Relaxed structures: CrCoPt2

Biaxial strain was applied to CrCoPt2 in the (001) plane. Positive strain is tensile. The atoms and the rest of the lattice relaxed, so that the only stress is the imposed one.

CrCoPt2 (P4/mmm), spin-polarized, relaxed in PBEsol (doubtful):
{"group": "P4/mmm", "cell": {"a": 3.789, "c": 3.681}, "sites": [["Co", "1c", 0.5, 0.5, 0], ["Cr", "1a", 0, 0, 0], ["Pt", "2e", 0, 0.5, 0.5]]}

CrCoPt2 (P4/mmm), spin-polarized, relaxed in HSE06 (doubtful):
{"group": "P4/mmm", "cell": {"a": 3.969, "c": 3.659}, "sites": [["Co", "1c", 0.5, 0.5, 0], ["Cr", "1a", 0, 0, 0], ["Pt", "2e", 0, 0.5, 0.5]]}

CrCoPt2 (P4/mmm), +1.5% biaxial strain in the (001) plane, spin-polarized, relaxed in PBEsol (doubtful):
{"group": "P4/mmm", "cell": {"a": 3.846, "c": 3.632}, "sites": [["Co", "1c", 0.5, 0.5, 0], ["Cr", "1a", 0, 0, 0], ["Pt", "2e", 0, 0.5, 0.5]]}

CrCoPt2 (P4/mmm), +1.5% biaxial strain in the (001) plane, spin-polarized, relaxed in HSE06 (doubtful):
{"group": "P4/mmm", "cell": {"a": 4.028, "c": 3.585}, "sites": [["Co", "1c", 0.5, 0.5, 0], ["Cr", "1a", 0, 0, 0], ["Pt", "2e", 0, 0.5, 0.5]]}

CrCoPt2 (P4/mmm), +1.5% biaxial strain in the (001) plane, spin-polarized, relaxed in HSE12s (doubtful):
{"group": "P4/mmm", "cell": {"a": 4.148, "c": 3.462}, "sites": [["Co", "1c", 0.5, 0.5, 0], ["Cr", "1a", 0, 0, 0], ["Pt", "2e", 0, 0.5, 0.5]]}

CrCoPt2 (P4/mmm), +3% biaxial strain in the (001) plane, spin-polarized, relaxed in PBEsol (doubtful):
{"group": "P4/mmm", "cell": {"a": 3.903, "c": 3.581}, "sites": [["Co", "1c", 0.5, 0.5, 0], ["Cr", "1a", 0, 0, 0], ["Pt", "2e", 0, 0.5, 0.5]]}

CrCoPt2 (P4/mmm), +3% biaxial strain in the (001) plane, spin-polarized, relaxed in HSE06 (doubtful):
{"group": "P4/mmm", "cell": {"a": 4.087, "c": 3.515}, "sites": [["Co", "1c", 0.5, 0.5, 0], ["Cr", "1a", 0, 0, 0], ["Pt", "2e", 0, 0.5, 0.5]]}

CrCoPt2 (P4/mmm), +3% biaxial strain in the (001) plane, spin-polarized, relaxed in HSE12s (doubtful):
{"group": "P4/mmm", "cell": {"a": 4.21, "c": 3.378}, "sites": [["Co", "1c", 0.5, 0.5, 0], ["Cr", "1a", 0, 0, 0], ["Pt", "2e", 0, 0.5, 0.5]]}

CrCoPt2 (P4/mmm), +4.5% biaxial strain in the (001) plane, spin-polarized, relaxed in PBEsol (doubtful):
{"group": "P4/mmm", "cell": {"a": 3.96, "c": 3.525}, "sites": [["Co", "1c", 0.5, 0.5, 0], ["Cr", "1a", 0, 0, 0], ["Pt", "2e", 0, 0.5, 0.5]]}

CrCoPt2 (P4/mmm), +4.5% biaxial strain in the (001) plane, spin-polarized, relaxed in HSE06 (doubtful):
{"group": "P4/mmm", "cell": {"a": 4.147, "c": 3.439}, "sites": [["Co", "1c", 0.5, 0.5, 0], ["Cr", "1a", 0, 0, 0], ["Pt", "2e", 0, 0.5, 0.5]]}

CrCoPt2 (P4/mmm), +4.5% biaxial strain in the (001) plane, spin-polarized, relaxed in HSE12s (doubtful):
{"group": "P4/mmm", "cell": {"a": 4.271, "c": 3.215}, "sites": [["Co", "1c", 0.5, 0.5, 0], ["Cr", "1a", 0, 0, 0], ["Pt", "2e", 0, 0.5, 0.5]]}

CrCoPt2 (P4/mmm), +4.5% biaxial strain in the (001) plane, other dimensions held, spin-polarized, relaxed in PBEsol (doubtful):
{"group": "P4/mmm", "cell": {"a": 3.96, "c": 3.681}, "sites": [["Co", "1c", 0.5, 0.5, 0], ["Cr", "1a", 0, 0, 0], ["Pt", "2e", 0, 0.5, 0.5]]}

CrCoPt2 (P4/mmm), +4.5% biaxial strain in the (001) plane, other dimensions held, spin-polarized, relaxed in HSE06 (doubtful):
{"group": "P4/mmm", "cell": {"a": 4.147, "c": 3.66}, "sites": [["Co", "1c", 0.5, 0.5, 0], ["Cr", "1a", 0, 0, 0], ["Pt", "2e", 0, 0.5, 0.5]]}

CrCoPt2 (P4/mmm), +4.5% biaxial strain in the (001) plane, other dimensions held, spin-polarized, relaxed in HSE12s (doubtful):
{"group": "P4/mmm", "cell": {"a": 4.271, "c": 3.556}, "sites": [["Co", "1c", 0.5, 0.5, 0], ["Cr", "1a", 0, 0, 0], ["Pt", "2e", 0, 0.5, 0.5]]}
